Monoclinic FeZnS3O8 from first principles

The starting structure is that of NiZnTe3O8 (C2), with Ni replaced by Fe, and Te replaced by S.

Method
VASP relaxed the atoms and the lattice in PBE+U, with PBE PAW potentials (O, S, Fe_pv, Zn), a 520 eV cutoff, Gaussian smearing of 0.05 eV, U = 5.3 eV on Fe d and 5×5×2 k-points along the computed cell's own vectors. r2SCAN was run once at that geometry, with no U, from the same starting spins. The spins are collinear and spin–orbit coupling is left out, so no moment has an orbital part. An atom's moment is the part within a sphere round it, so the atoms' moments needn't add up to the cell's. In a test, such moments on V to Ni lay typically 0.2 to 0.4 μB from measured ordered moments. In a test, a search of spin orders like the one below ended with antiparallel spins for three in four known antiferromagnets, and with parallel ones for seven in eight ferromagnets.

Computing times, on virtual CPUs of a shared Intel Xeon server
Method | k-points | Work | Runs | Total CPU time
PBE+U (VASP) | 5×5×2 | 1 cell of 26 atoms, relaxed | 12 | 37 h
r2SCAN (VASP) | 5×5×2 | 1 cell of 26 atoms, fixed geometry | 1 | 3.1 h
A total includes any relaxation, mostly from another method's geometry, and further runs for band edges, spin states, other properties or references, whose cells and meshes can differ.

The PBE+U formation energy is against the pure elements, each relaxed by the same method but with no U on Fe. It includes the fitted corrections of Wang et al. (2021) that the Materials Project uses: −0.687 eV for each O and −2.256 eV for each Fe. In a test on known compounds, such values lay typically 0.05 eV per atom from measured enthalpies, and over 0.18 in one case of ten. It doesn't show whether the crystal is stable against other compounds.

Results
Net spin moment of the 26-atom cell: PBE+U gives 0.00 μB, r2SCAN gives 0.00 μB
Formation energy: PBE+U gives −1.601 eV/atom
Volume: PBE+U gives 15.74 Å³ per atom

In PBE+U the state given has antiparallel spins that cancel, and a gap at the computed k-points. Its spins started with sizes of 5 μB on Fe. The crystal was first relaxed from a start with parallel spins, and one other pattern of signs was then tried at that geometry. That lay 3 meV per atom of Fe below the first state, so it was relaxed in its turn and is the one given. The first had parallel spins, with a net moment of 8.00 μB for this cell. So small a difference leaves the true order open. The relaxation kept the symmetry of the atoms and their starting spins. Any distortions of under 0.02 Å were then averaged out.

Structure
The crystal is monoclinic (C2). Its 26-atom cell in extended XYZ format, in Å:
26
Lattice="6.88 -2.603 -0.275 6.88 2.603 -0.275 -2.4559 0 11.5234" pbc="T T T"
O 2.999 -0.132 2.246
O 8.305 -0.132 8.727
O 9.548 0.038 2.922
O 1.757 0.038 8.052
O 7.718 0.709 0.609
O 3.586 0.709 10.365
O 4.828 -0.648 4.589
O 6.476 -0.648 6.384
O 7.532 0.585 4.048
O 3.772 0.585 6.925
O 5.05 -0.546 1.157
O 6.254 -0.546 9.817
O 1.756 1.05 4.844
O 9.548 1.05 6.129
O 10.737 -1.06 0.347
O 0.567 -1.06 10.627
S 8.195 -0.622 3.354
S 3.109 -0.622 7.619
S 4.318 0.617 1.84
S 6.986 0.617 9.133
S 5.652 0.184 5.487
S 6.88 -0.127 -0.275
Fe 2.648 -0.76 4.371
Fe 8.656 -0.76 6.603
Zn 9.887 0.745 0.808
Zn 1.417 0.745 10.166

Spin moments in μB, in the same order of atoms:
PBE+U: 0.02 −0.02 0.01 −0.01 0.00 0.00 0.01 −0.01 0.01 −0.01 0.00 0.00 0.01 −0.01 0.00 0.00 0.00 0.00 0.00 0.00 0.00 0.00 3.76 −3.76 0.00 0.00
r2SCAN: 0.03 −0.03 0.03 −0.03 0.00 0.00 0.02 −0.02 0.02 −0.02 0.00 0.00 0.02 −0.02 0.00 0.00 0.01 −0.01 0.00 0.00 0.00 0.00 3.67 −3.67 0.00 0.00